Relaxed structures: Nb6FeAs2

Films of Nb6FeAs2 with (10-10) faces were cut to different thicknesses. Each has the bulk's composition, and bare surfaces. The in-plane lattice was held at the bulk's, and all atoms relaxed.

Nb6FeAs2 (P-62m), relaxed in PBEsol:
{"group": "P-62m", "cell": {"a": 7.033, "c": 3.393}, "sites": [["As", "2d", "1/3", "2/3", 0.5], ["Fe", "1a", 0, 0, 0], ["Nb", "3f", 0, 0.5889, 0], ["Nb", "3g", 0, 0.249, 0.5]]}

Nb6FeAs2 (P-62m), relaxed in r2SCAN+rVV10:
{"group": "P-62m", "cell": {"a": 7.061, "c": 3.419}, "sites": [["As", "2d", "1/3", "2/3", 0.5], ["Fe", "1a", 0, 0, 0], ["Nb", "3f", 0, 0.5876, 0], ["Nb", "3g", 0, 0.2484, 0.5]]}

The (10-10) surface of Nb6FeAs2 (P-62m), 6.1 Å film, relaxed in r2SCAN:
9
Lattice="3.4292 0 0 0 7.0769 0 0 0 18.011" pbc="T T F"
As 1.715 0.063 6.917
Nb 0 5.06 6.877
Nb 1.715 2.668 7.453
Nb 0 0.576 9.005
Fe 0 3.307 9.005
Nb 1.715 5.304 9.005
Nb 1.715 2.668 10.558
As 1.715 0.063 11.094
Nb 0 5.06 11.134

The (10-10) surface of Nb6FeAs2 (P-62m), 6.1 Å film, relaxed in PBEsol:
9
Lattice="3.3929 0 0 0 7.0336 0 0 0 18.011" pbc="T T F"
As 1.696 0.065 6.919
Nb 0 5.027 6.895
Nb 1.696 2.64 7.457
Nb 0 0.578 9.005
Fe 0 3.299 9.005
Nb 1.696 5.279 9.005
Nb 1.696 2.64 10.554
As 1.696 0.065 11.092
Nb 0 5.027 11.116

The (10-10) surface of Nb6FeAs2 (P-62m), 6.1 Å film, relaxed in r2SCAN+rVV10:
9
Lattice="3.4189 0 0 0 7.0612 0 0 0 18.011" pbc="T T F"
As 1.709 0.063 6.917
Nb 0 5.047 6.874
Nb 1.709 2.662 7.452
Nb 0 0.576 9.005
Fe 0 3.301 9.005
Nb 1.709 5.294 9.005
Nb 1.709 2.662 10.559
As 1.709 0.063 11.094
Nb 0 5.047 11.136

The (10-10) surface of Nb6FeAs2 (P-62m), 12.2 Å film, relaxed in r2SCAN:
18
Lattice="3.4292 0 0 0 7.0769 0 0 0 24.1022" pbc="T T F"
Nb 0 5.181 6.866
As 1.715 0.138 6.987
Nb 1.715 2.721 7.396
Fe 0 3.369 8.872
Nb 1.715 5.308 9
Nb 0 0.562 9.158
Nb 1.715 2.603 10.473
As 1.715 7.035 11.098
Nb 0 4.93 11.451
Nb 0 1.391 12.652
As 1.715 3.496 13.004
Nb 1.715 6.141 13.629
Nb 0 4.1 14.944
Nb 1.715 1.77 15.102
Fe 0 6.908 15.23
Nb 1.715 6.26 16.706
As 1.715 3.676 17.115
Nb 0 1.642 17.236

The (10-10) surface of Nb6FeAs2 (P-62m), 12.2 Å film, relaxed in PBEsol:
18
Lattice="3.3929 0 0 0 7.0336 0 0 0 24.1022" pbc="T T F"
Nb 0 5.13 6.895
As 1.696 0.131 7.008
Nb 1.696 2.699 7.42
Fe 0 3.356 8.922
Nb 1.696 5.275 9.016
Nb 0 0.573 9.158
Nb 1.696 2.587 10.5
As 1.696 6.997 11.097
Nb 0 4.903 11.452
Nb 0 1.386 12.65
As 1.696 3.48 13.005
Nb 1.696 6.104 13.603
Nb 0 4.09 14.944
Nb 1.696 1.759 15.086
Fe 0 6.873 15.18
Nb 1.696 6.216 16.682
As 1.696 3.647 17.094
Nb 0 1.613 17.208

The (10-10) surface of Nb6FeAs2 (P-62m), 12.2 Å film, relaxed in r2SCAN+rVV10:
18
Lattice="3.4189 0 0 0 7.0612 0 0 0 24.1022" pbc="T T F"
Nb 0 5.165 6.865
As 1.709 0.137 6.993
Nb 1.709 2.717 7.398
Fe 0 3.363 8.883
Nb 1.709 5.296 9.005
Nb 0 0.563 9.161
Nb 1.709 2.597 10.479
As 1.709 7.018 11.1
Nb 0 4.919 11.452
Nb 0 1.389 12.65
As 1.709 3.488 13.003
Nb 1.709 6.127 13.623
Nb 0 4.093 14.941
Nb 1.709 1.765 15.098
Fe 0 6.893 15.219
Nb 1.709 6.248 16.704
As 1.709 3.667 17.109
Nb 0 1.635 17.237

The (10-10) surface of Nb6FeAs2 (P-62m), 18.3 Å film, relaxed in r2SCAN:
27
Lattice="3.4292 0 0 0 7.0769 0 0 0 30.1934" pbc="T T F"
Nb 0 5.202 6.844
As 1.715 0.16 6.962
Nb 1.715 2.74 7.374
Fe 0 3.397 8.845
Nb 1.715 5.332 8.98
Nb 0 0.589 9.129
Nb 1.715 2.631 10.463
As 1.715 7.053 11.067
Nb 0 4.922 11.442
Nb 0 1.44 12.573
As 1.715 3.501 13.043
Nb 1.715 6.15 13.58
Nb 1.715 1.711 15.097
Nb 0 4.101 15.097
Fe 0 7.035 15.097
Nb 1.715 6.15 16.613
As 1.715 3.501 17.15
Nb 0 1.44 17.621
Nb 0 4.922 18.751
As 1.715 7.053 19.126
Nb 1.715 2.631 19.73
Nb 0 0.589 21.065
Nb 1.715 5.332 21.213
Fe 0 3.397 21.349
Nb 1.715 2.74 22.819
As 1.715 0.16 23.231
Nb 0 5.202 23.35

The (10-10) surface of Nb6FeAs2 (P-62m), 18.3 Å film, relaxed in PBEsol:
27
Lattice="3.3929 0 0 0 7.0336 0 0 0 30.1934" pbc="T T F"
Nb 0 5.149 6.895
As 1.696 0.151 7.003
Nb 1.696 2.715 7.413
Fe 0 3.38 8.908
Nb 1.696 5.296 9.019
Nb 0 0.595 9.148
Nb 1.696 2.612 10.504
As 1.696 7.011 11.088
Nb 0 4.894 11.456
Nb 0 1.431 12.6
As 1.696 3.487 13.056
Nb 1.696 6.114 13.584
Nb 1.696 1.713 15.097
Nb 0 4.091 15.097
Fe 0 6.994 15.097
Nb 1.696 6.114 16.61
As 1.696 3.487 17.138
Nb 0 1.431 17.593
Nb 0 4.894 18.737
As 1.696 7.011 19.105
Nb 1.696 2.612 19.69
Nb 0 0.595 21.045
Nb 1.696 5.296 21.174
Fe 0 3.38 21.285
Nb 1.696 2.715 22.78
As 1.696 0.151 23.19
Nb 0 5.149 23.298

The (10-10) surface of Nb6FeAs2 (P-62m), 18.3 Å film, relaxed in r2SCAN+rVV10:
27
Lattice="3.4189 0 0 0 7.0612 0 0 0 30.1934" pbc="T T F"
Nb 0 5.186 6.85
As 1.709 0.159 6.975
Nb 1.709 2.735 7.383
Fe 0 3.39 8.862
Nb 1.709 5.32 8.992
Nb 0 0.589 9.139
Nb 1.709 2.625 10.475
As 1.709 7.036 11.076
Nb 0 4.912 11.449
Nb 0 1.436 12.58
As 1.709 3.493 13.047
Nb 1.709 6.136 13.582
Nb 1.709 1.709 15.097
Nb 0 4.094 15.097
Fe 0 7.02 15.097
Nb 1.709 6.136 16.611
As 1.709 3.493 17.146
Nb 0 1.436 17.614
Nb 0 4.912 18.744
As 1.709 7.036 19.118
Nb 1.709 2.625 19.719
Nb 0 0.589 21.054
Nb 1.709 5.32 21.201
Fe 0 3.39 21.331
Nb 1.709 2.735 22.81
As 1.709 0.159 23.218
Nb 0 5.186 23.343
